Relaxed structures: Zr2N

One point defect at a time was put into Zr2N: Zr vacancy; H interstitial; C interstitial. The perfect cell has 27 atoms. Its lattice was held, and the atoms relaxed.

A neutral Zr vacancy in Zr2N (P-3m1), 27-atom cell, relaxed in r2SCAN:
{"group": "R3m", "cell": {"a": 9.863, "c": 15.777}, "sites": [["N", "9b", 0.0964, 0.5482, 0.5499], ["N", "9b", 0.1055, 0.5527, 0.2244], ["N", "9b", 0.1092, 0.5546, 0.8899], ["Zr", "3a", 0, 0, 0.3011], ["Zr", "3a", 0, 0, 0.6375], ["Zr", "9b", 0.2152, 0.1076, 0.8122], ["Zr", "9b", 0.2188, 0.1094, 0.1415], ["Zr", "9b", 0.2193, 0.1096, 0.4762], ["Zr", "18c", 0.0046, 0.3355, 0.9683]]}

A neutral Zr vacancy in Zr2N (P-3m1), 27-atom cell, relaxed in PBEsol:
{"group": "R3m", "cell": {"a": 9.771, "c": 15.637}, "sites": [["N", "9b", 0.098, 0.549, 0.5505], ["N", "9b", 0.1063, 0.5532, 0.2244], ["N", "9b", 0.1103, 0.5552, 0.8896], ["Zr", "3a", 0, 0, 0.3019], ["Zr", "3a", 0, 0, 0.6369], ["Zr", "9b", 0.216, 0.108, 0.8124], ["Zr", "9b", 0.2176, 0.1088, 0.1411], ["Zr", "9b", 0.2199, 0.1099, 0.477], ["Zr", "18c", 0.0047, 0.3347, 0.9679]]}

A neutral H interstitial in Zr2N (P-3m1), 27-atom cell, relaxed in r2SCAN:
{"group": "R3m", "cell": {"a": 9.863, "c": 15.777}, "sites": [["H", "3a", 0, 0, 0.2287], ["N", "9b", 0.2195, 0.1098, 0.435], ["N", "9b", 0.2207, 0.1104, 0.1017], ["N", "9b", 0.222, 0.4439, 0.4347], ["Zr", "3a", 0, 0, 0.02], ["Zr", "3a", 0, 0, 0.3549], ["Zr", "3a", 0, 0, 0.6873], ["Zr", "9b", 0.1085, 0.5543, 0.8478], ["Zr", "9b", 0.1109, 0.2217, 0.8486], ["Zr", "9b", 0.111, 0.5555, 0.182], ["Zr", "18c", 0.0001, 0.3338, 0.3547]]}

A neutral H interstitial in Zr2N (P-3m1), 27-atom cell, relaxed in PBEsol:
{"group": "R3m", "cell": {"a": 9.771, "c": 15.637}, "sites": [["H", "3a", 0, 0, 0.2294], ["N", "9b", 0.2195, 0.1097, 0.435], ["N", "9b", 0.2213, 0.1106, 0.1015], ["N", "9b", 0.222, 0.444, 0.4346], ["Zr", "3a", 0, 0, 0.02], ["Zr", "3a", 0, 0, 0.3557], ["Zr", "3a", 0, 0, 0.6876], ["Zr", "9b", 0.1091, 0.5546, 0.8476], ["Zr", "9b", 0.1108, 0.5554, 0.1819], ["Zr", "9b", 0.1108, 0.2216, 0.8481], ["Zr", "18c", 0.0003, 0.3334, 0.6883]]}

A neutral C interstitial in Zr2N (P-3m1), 27-atom cell, relaxed in r2SCAN:
{"group": "R3m", "cell": {"a": 9.863, "c": 15.777}, "sites": [["C", "3a", 0, 0, 0.3189], ["N", "3a", 0, 0, 0.495], ["N", "3a", 0, 0, 0.6696], ["N", "3a", 0, 0, 0.9932], ["N", "18c", 0.0006, 0.3336, 0.6608], ["Zr", "9b", 0.1077, 0.2153, 0.5806], ["Zr", "9b", 0.1078, 0.5539, 0.9123], ["Zr", "9b", 0.1099, 0.555, 0.5806], ["Zr", "9b", 0.2159, 0.108, 0.4083], ["Zr", "9b", 0.2215, 0.4429, 0.4092], ["Zr", "9b", 0.2218, 0.4435, 0.7396]]}

A neutral C interstitial in Zr2N (P-3m1), 27-atom cell, relaxed in PBEsol:
{"group": "R3m", "cell": {"a": 9.771, "c": 15.637}, "sites": [["C", "3a", 0, 0, 0.3189], ["N", "3a", 0, 0, 0.4948], ["N", "3a", 0, 0, 0.6695], ["N", "3a", 0, 0, 0.9933], ["N", "18c", 0.0001, 0.3334, 0.3275], ["Zr", "9b", 0.1072, 0.5536, 0.9121], ["Zr", "9b", 0.1076, 0.2153, 0.5811], ["Zr", "9b", 0.1101, 0.5551, 0.5811], ["Zr", "9b", 0.2161, 0.108, 0.408], ["Zr", "9b", 0.2211, 0.4422, 0.4091], ["Zr", "9b", 0.2219, 0.4439, 0.7394]]}
